Relaxed structures: Ni5GaSe8

One point defect at a time was put into Ni5GaSe8: Ni vacancy (6-fold site); Se vacancy (next to 4 Ni); Ni interstitial. The perfect cell has 28 atoms. Its lattice was held, and the atoms relaxed.

Ni5GaSe8 (I-4m2), relaxed in r2SCAN:
{"group": "I-4m2", "cell": {"a": 7.146, "c": 10.105}, "sites": [["Ga", "2d", 0, 0.5, 0.75], ["Ni", "2a", 0, 0, 0], ["Ni", "8i", 0, 0.2553, 0.3722], ["Se", "8i", 0, 0.2244, 0.6121], ["Se", "8i", 0, 0.2677, 0.1337]]}

Ni5GaSe8 (I-4m2), relaxed in PBEsol:
{"group": "I-4m2", "cell": {"a": 7.084, "c": 10.019}, "sites": [["Ga", "2d", 0, 0.5, 0.75], ["Ni", "2a", 0, 0, 0], ["Ni", "8i", 0, 0.2549, 0.3724], ["Se", "8i", 0, 0.2219, 0.6109], ["Se", "8i", 0, 0.2686, 0.1341]]}

A neutral Ni vacancy (6-fold site) in Ni5GaSe8 (I-4m2), 28-atom cell, relaxed in r2SCAN:
27
Lattice="5.0527 0 5.0527 5.0527 0 -5.0527 0 10.1055 0" pbc="T T T"
Se 3.986 6.218 -3.899
Ni 3.815 3.804 -3.741
Ni 3.761 1.277 -1.292
Se 3.747 3.722 -1.306
Se 6.417 6.384 -1.333
Ni 6.298 8.785 -1.327
Ni 1.312 3.804 -1.238
Se 3.845 8.923 -1.208
Se 6.177 1.107 -1.131
Se 1.154 6.218 -1.067
Ni 5.12 5.095 0.068
Se 3.922 1.107 1.124
Se 6.138 8.965 1.085
Se 1.188 3.967 1.188
Ni 3.725 8.785 1.245
Ni 6.345 1.305 1.292
Se 1.31 8.787 1.31
Se 8.749 1.387 1.353
Se 6.453 3.712 1.401
Se 3.719 6.384 1.364
Ga 7.461 7.443 2.408
Ga 2.497 2.496 2.497
Se 6.406 1.387 3.696
Se 3.671 8.74 3.671
Ni 3.782 6.332 3.782
Se 3.937 3.915 3.937
Ni 5.045 0.035 5.045

A neutral Ni vacancy (6-fold site) in Ni5GaSe8 (I-4m2), 28-atom cell, relaxed in PBEsol:
27
Lattice="5.0093 0 5.0093 5.0093 0 -5.0093 0 10.0186 0" pbc="T T T"
Se 4.001 6.183 -3.857
Ni 3.815 3.79 -3.689
Ni 3.725 1.262 -1.284
Se 3.723 3.684 -1.286
Se 6.361 6.303 -1.339
Ni 6.22 8.692 -1.349
Ni 1.321 3.79 -1.195
Se 3.805 8.856 -1.204
Se 6.109 1.075 -1.121
Se 1.152 6.183 -1.008
Ni 5.09 5.033 0.081
Se 6.048 8.887 1.039
Se 3.888 1.075 1.1
Se 1.209 3.999 1.209
Ni 3.66 8.692 1.21
Ni 6.28 1.287 1.271
Se 8.669 1.386 1.338
Se 1.262 8.687 1.262
Se 6.421 3.679 1.412
Se 3.67 6.303 1.352
Ga 7.377 7.382 2.368
Ga 2.501 2.482 2.501
Se 3.614 8.656 3.614
Se 6.348 1.386 3.66
Ni 3.758 6.274 3.758
Se 3.947 3.903 3.947
Ni 4.972 0.037 4.972

A neutral Se vacancy (next to 4 Ni) in Ni5GaSe8 (I-4m2), 28-atom cell, relaxed in r2SCAN:
27
Lattice="5.0527 0 5.0527 5.0527 0 -5.0527 0 10.1055 0" pbc="T T T"
Se 3.72 1.395 -3.661
Se 3.702 3.728 -1.351
Se 6.428 6.438 -1.364
Ni 3.776 1.29 -1.277
Se 1.391 1.395 -1.332
Ni 6.234 8.768 -1.289
Se 3.82 8.958 -1.233
Se 6.205 1.055 -1.119
Ni 5.051 5.069 -0.002
Ni 0.394 0.366 0.394
Se 1.121 3.931 1.121
Se 8.956 6.208 1.052
Se 6.152 8.951 1.1
Se 3.934 1.055 1.153
Ni 3.764 8.768 1.182
Ni 6.352 1.281 1.299
Se 6.385 3.702 1.332
Ni 8.798 3.782 1.274
Ni 1.279 6.357 1.279
Se 3.688 6.438 1.375
Se 1.45 8.759 1.45
Ga 2.473 2.445 2.473
Ga 7.514 7.527 2.462
Ni 6.326 3.782 3.746
Ni 3.71 6.225 3.71
Se 3.894 3.797 3.894
Se 6.104 6.208 3.903

A neutral Se vacancy (next to 4 Ni) in Ni5GaSe8 (I-4m2), 28-atom cell, relaxed in PBEsol:
27
Lattice="5.0093 0 5.0093 5.0093 0 -5.0093 0 10.0186 0" pbc="T T T"
Se 3.694 1.405 -3.611
Se 3.651 3.69 -1.358
Se 6.349 6.364 -1.368
Se 1.398 1.405 -1.315
Ni 6.192 8.676 -1.258
Ni 3.761 1.279 -1.248
Se 3.821 8.89 -1.189
Se 6.15 1.022 -1.083
Ni 4.991 5.016 -0.018
Ni 0.476 0.44 0.476
Se 8.88 6.148 1.011
Se 3.926 1.022 1.141
Se 1.076 3.92 1.076
Se 6.111 8.882 1.102
Ni 8.707 3.768 1.247
Ni 1.248 6.301 1.248
Ni 3.752 8.676 1.183
Ni 6.309 1.266 1.3
Se 6.322 3.667 1.313
Se 3.641 6.364 1.34
Se 1.455 8.679 1.455
Ga 2.41 2.405 2.41
Ga 7.47 7.451 2.461
Ni 6.256 3.768 3.698
Ni 3.655 6.158 3.655
Se 3.848 3.77 3.848
Se 6.02 6.148 3.871

A neutral Ni interstitial in Ni5GaSe8 (I-4m2), 28-atom cell, relaxed in r2SCAN:
{"group": "C2", "cell": {"a": 10.105, "b": 10.105, "c": 10.105, "beta": 90.0}, "sites": [["Ga", "2a", 0, 0.4812, 0], ["Ga", "2b", 0, 0.0001, 0.5], ["Ni", "2a", 0, 0.7251, 0], ["Ni", "4c", 0.1207, 0.1277, 0.8781], ["Ni", "4c", 0.1214, 0.6242, 0.3803], ["Ni", "4c", 0.1228, 0.8964, 0.1249], ["Ni", "4c", 0.1238, 0.3789, 0.622], ["Ni", "4c", 0.2488, 0.7557, 0.7465], ["Se", "4c", 0.1151, 0.3858, 0.3863], ["Se", "4c", 0.1157, 0.8876, 0.8818], ["Se", "4c", 0.1164, 0.6185, 0.6174], ["Se", "4c", 0.1165, 0.1302, 0.1159], ["Se", "4c", 0.1357, 0.8628, 0.361], ["Se", "4c", 0.1382, 0.1386, 0.6368], ["Se", "4c", 0.1403, 0.6172, 0.1415], ["Se", "4c", 0.1449, 0.3622, 0.8588]]}

A neutral Ni interstitial in Ni5GaSe8 (I-4m2), 28-atom cell, relaxed in PBEsol:
{"group": "C2", "cell": {"a": 10.019, "b": 10.019, "c": 10.019, "beta": 90.0}, "sites": [["Ga", "2a", 0, 0.4808, 0], ["Ga", "2b", 0, 0.0003, 0.5], ["Ni", "2a", 0, 0.7241, 0], ["Ni", "4c", 0.1207, 0.1282, 0.8779], ["Ni", "4c", 0.1215, 0.6249, 0.3802], ["Ni", "4c", 0.1226, 0.8949, 0.125], ["Ni", "4c", 0.1242, 0.3789, 0.6222], ["Ni", "4c", 0.2494, 0.7557, 0.7465], ["Se", "4c", 0.1143, 0.3865, 0.3864], ["Se", "4c", 0.1159, 0.1291, 0.1155], ["Se", "4c", 0.1163, 0.6182, 0.617], ["Se", "4c", 0.1168, 0.8883, 0.8815], ["Se", "4c", 0.1367, 0.8615, 0.3598], ["Se", "4c", 0.1394, 0.1401, 0.6379], ["Se", "4c", 0.142, 0.6188, 0.1433], ["Se", "4c", 0.1463, 0.3614, 0.8575]]}
